Relaxed structures: InGa3As3Sb

In InGa3As3Sb, every As atom was replaced by N or P. Each began in the structure of InGa3As3Sb, and the atoms and the lattice relaxed within its symmetry.

InGa3As3Sb (P3m1), relaxed in BEEF-vdW (VASP):
{"group": "P3m1", "cell": {"a": 4.242, "c": 14.004}, "sites": [["As", "1b", "1/3", "2/3", 0.6971], ["As", "1c", "2/3", "1/3", 0.433], ["As", "1c", "2/3", "1/3", 0.9336], ["Ga", "1b", "1/3", "2/3", 0.989], ["Ga", "1c", "2/3", "1/3", 0.2549], ["Ga", "1c", "2/3", "1/3", 0.7528], ["In", "1b", "1/3", "2/3", 0.5046], ["Sb", "1b", "1/3", "2/3", 0.1832]]}

InGa3N3Sb (P3m1), unstable to distortion according to a learned potential, relaxed in PBEsol (VASP):
{"group": "P3m1", "cell": {"a": 3.258, "c": 14.175}, "sites": [["Ga", "1b", "1/3", "2/3", 0.9269], ["Ga", "1c", "2/3", "1/3", 0.3463], ["Ga", "1c", "2/3", "1/3", 0.7439], ["In", "1b", "1/3", "2/3", 0.5474], ["N", "1b", "1/3", "2/3", 0.7003], ["N", "1c", "2/3", "1/3", 0.4841], ["N", "1c", "2/3", "1/3", 0.8811], ["Sb", "1b", "1/3", "2/3", 0.1179]]}

InGa3N3Sb (P3m1), unstable to distortion according to a learned potential, relaxed in LDA (SIESTA):
{"group": "P3m1", "cell": {"a": 3.242, "c": 14.078}, "sites": [["Ga", "1b", "1/3", "2/3", 0.9276], ["Ga", "1c", "2/3", "1/3", 0.345], ["Ga", "1c", "2/3", "1/3", 0.744], ["In", "1b", "1/3", "2/3", 0.5472], ["N", "1b", "1/3", "2/3", 0.7002], ["N", "1c", "2/3", "1/3", 0.4838], ["N", "1c", "2/3", "1/3", 0.8816], ["Sb", "1b", "1/3", "2/3", 0.1187]]}

InGa3P3Sb (P3m1), relaxed in BEEF-vdW (VASP):
{"group": "P3m1", "cell": {"a": 4.103, "c": 13.575}, "sites": [["Ga", "1b", "1/3", "2/3", 0.9823], ["Ga", "1c", "2/3", "1/3", 0.2618], ["Ga", "1c", "2/3", "1/3", 0.7513], ["In", "1b", "1/3", "2/3", 0.5066], ["P", "1b", "1/3", "2/3", 0.6975], ["P", "1c", "2/3", "1/3", 0.4369], ["P", "1c", "2/3", "1/3", 0.9296], ["Sb", "1b", "1/3", "2/3", 0.182]]}

InGa3P3Sb (P3m1), held on the lattice of InGa3As3Sb, relaxed in PBEsol (VASP):
{"group": "P3m1", "cell": {"a": 4.152, "c": 13.692}, "sites": [["Ga", "1b", "1/3", "2/3", 0.9829], ["Ga", "1c", "2/3", "1/3", 0.2615], ["Ga", "1c", "2/3", "1/3", 0.7512], ["In", "1b", "1/3", "2/3", 0.5055], ["P", "1b", "1/3", "2/3", 0.6968], ["P", "1c", "2/3", "1/3", 0.437], ["P", "1c", "2/3", "1/3", 0.9296], ["Sb", "1b", "1/3", "2/3", 0.1835]]}

InGa3P3Sb (P3m1), held on the lattice of InGa3As3Sb, relaxed in LDA (SIESTA):
{"group": "P3m1", "cell": {"a": 4.128, "c": 13.618}, "sites": [["Ga", "1b", "1/3", "2/3", 0.9833], ["Ga", "1c", "2/3", "1/3", 0.2611], ["Ga", "1c", "2/3", "1/3", 0.7511], ["In", "1b", "1/3", "2/3", 0.5056], ["P", "1b", "1/3", "2/3", 0.6967], ["P", "1c", "2/3", "1/3", 0.437], ["P", "1c", "2/3", "1/3", 0.9299], ["Sb", "1b", "1/3", "2/3", 0.1833]]}
